Cs2CdZnF6 (Fm-3m)

Cs2CdZnF6 was derived from Rb2CdZnF6 (Fm-3m) by replacing Rb by Cs.

Method
HSE06: hybrid DFT (our DFT code), gave the structure
r2SCAN: meta-GGA DFT (our DFT code), relaxed for itself
PET-MAD-S 1.6: machine-learned potential, relaxed for itself
CAM-B3LYP: hybrid DFT (our DFT code), relaxed for itself

Computing times, on virtual CPUs of a shared AMD EPYC server
Method | k-points | One run
HSE06 (our DFT code) | 5×5×5 | 42 s on 2 CPUs
r2SCAN (our DFT code) | 5×5×5 | 24 s on 1 CPU
CAM-B3LYP (our DFT code) | 3×3×3 | 38 s on 1 CPU
HSE06+BSE (VASP) | 5×5×5 | not given
PET-MAD-S 1.6 | n/a | under 1 s on 1 CPU
One run is the wall time to compute the 10-atom cell from scratch, at fixed geometry with those k-points, plus any analysis of its bands, orbitals and charges, which differs between methods. Semilocal runs correct the energies, forces and stresses of CAM-B3LYP (our DFT code) for a coarse k-mesh, and a single run's time leaves them out. The time of a method with +BSE in its name includes its semilocal bands and screening, but not the run whose gap it borrows.

CAM-B3LYP is a long-range-corrected hybrid that was made for molecules, and leaves out a solid's screening. CAM-B3LYP typically makes a semiconductor's gap 2.5 eV too wide.

Structure
data_Cs2CdZnF6
_symmetry_space_group_name_H-M 'Fm-3m'
_symmetry_Int_Tables_number 225
_cell_length_a 8.734
_cell_length_b 8.734
_cell_length_c 8.734
_cell_angle_alpha 90
_cell_angle_beta 90
_cell_angle_gamma 90
loop_
_atom_site_label
_atom_site_fract_x
_atom_site_fract_y
_atom_site_fract_z
F1 0 0 0.2609
Zn1 0 0 0.5
Cs1 0.25 0.25 0.25
Cd1 0 0 0

Zn has 6 F at 2.09 Å; Cd has 6 F at 2.28 Å.

Properties
Property | Method and value
Band gap (eV) | HSE06 gives 5.69, r2SCAN gives 4.26, CAM-B3LYP gives 8.88
Formation energy (eV/atom) | HSE06 gives −2.599, r2SCAN gives −2.756, PET-MAD-S 1.6 gives −2.779
Volume per atom (Å³) | HSE06 gives 16.65, r2SCAN gives 16.32, PET-MAD-S 1.6 gives 16.30, CAM-B3LYP gives 16.54
Bulk modulus (GPa) | PET-MAD-S 1.6 gives 69, CAM-B3LYP gives 70
Harmonic-mean electron mass (m_e) | r2SCAN gives 0.432
Shear modulus (GPa) | PET-MAD-S 1.6 gives 31, CAM-B3LYP gives 32
Debye temperature from elasticity (K) | PET-MAD-S 1.6 gives 305, CAM-B3LYP gives 312

In HSE06 the gap is direct. Excitons were added by the Bethe-Salpeter equation (HSE06+BSE, in VASP), on PBEsol bands moved rigidly to the gap of HSE06. In tests, such excitons' binding energies lay up to 35% above those of published calculations. The ions are held still. In a polar crystal their screening weakens the real binding, at times severalfold if it is well under 1 eV. The equation's k-mesh and limited bands can put its refractive index 5% off, or 10% near the absorption edge. HSE06's gap is often 1 to 3 eV too narrow in a wide-gap crystal, and about 1 eV in a thin film, which puts the excitons too low by as much, and an index up to 15% too high. In HSE06+BSE, the lowest direct exciton's binding energy is 0.83 eV and the mean refractive index at 589 nm is 1.66. The binding energy counts from the smallest direct gap, and that exciton is dark or weak.

Stability
At 0 K, HSE06 finds no imaginary vibration at the zone centre.